HfNbMo2C4 (Pmm2)

HfNbMo2C4 was modelled from HfNbTi2C4 (Pmm2; itself made from HfC by substitution) by replacing Ti by Mo.

Method
Our DFT code relaxed the cell in r2SCAN, with our DFT code's soft PAW datasets, plane waves to 500 eV, Gaussian smearing of 0.1 eV. A copy was also relaxed with the hybrid HSE06 (our DFT code) and PBEsol (our DFT code).

Computing times, on virtual CPUs of a shared AMD EPYC server
Method | k-points | One run
r2SCAN (our DFT code) | 11×8×6 | 99 s on 1 CPU
r2SCAN (VASP) | 11×8×6 | not given
PBEsol (our DFT code) | 11×8×6 | 76 s on 1 CPU
r2SCAN+SOC (our DFT code) | 11×8×6 | 2.8 min on 2 CPUs
HSE06 (our DFT code) | 9×7×5 | 2.4 min on 4 CPUs
One run is the wall time to compute the 8-atom cell from scratch, at fixed geometry with those k-points, plus any analysis of its bands, orbitals and charges, which differs between methods.

A machine-learned potential finds that this structure, once disturbed, distorts and gains at least 9 meV per atom. The formation energy's elemental references include diamond-cubic C. HSE06 tends to make a metal's bands too wide and its moments too large, so a GGA is often nearer to measurement. The density of states is a broadened average over interpolated bands, and can be 20% or more from the value at the Fermi level itself.

Structure
data_HfNbMo2C4
_symmetry_space_group_name_H-M 'Pmm2'
_symmetry_Int_Tables_number 25
_cell_length_a 3.147
_cell_length_b 4.459
_cell_length_c 6.296
_cell_angle_alpha 90
_cell_angle_beta 90
_cell_angle_gamma 90
loop_
_atom_site_label
_atom_site_fract_x
_atom_site_fract_y
_atom_site_fract_z
C1 0 0.5 0.0044
C2 0.5 0 0.7551
C3 0 0.5 0.4993
C4 0.5 0 0.2411
Mo1 0 0 0.9986
Mo2 0.5 0.5 0.2466
Nb1 0.5 0.5 0.7583
Hf1 0 0 0.4966

Properties
Method | Formation energy (eV/atom) | Volume per atom (Å³) | Bulk modulus (GPa) | Density of states at E_F (states/eV per atom)
r2SCAN | −0.415 | 11.04 | n/a | 0.43
HSE06 | −0.351 | 10.85 | n/a | 0.34
PBEsol | −0.382 | 10.81 | 319 | 0.44

It has no band gap in r2SCAN. It has none in HSE06 either. SOGGA11 in the program VASP disagrees on the formation energy, giving −0.594 eV/atom.

Stability
At 0 K, PBEsol finds no imaginary vibration at the zone centre, though the machine-learned potential PET-OMAD-S finds it unstable, with imaginary vibration at the zone centre (down to 129i cm⁻¹).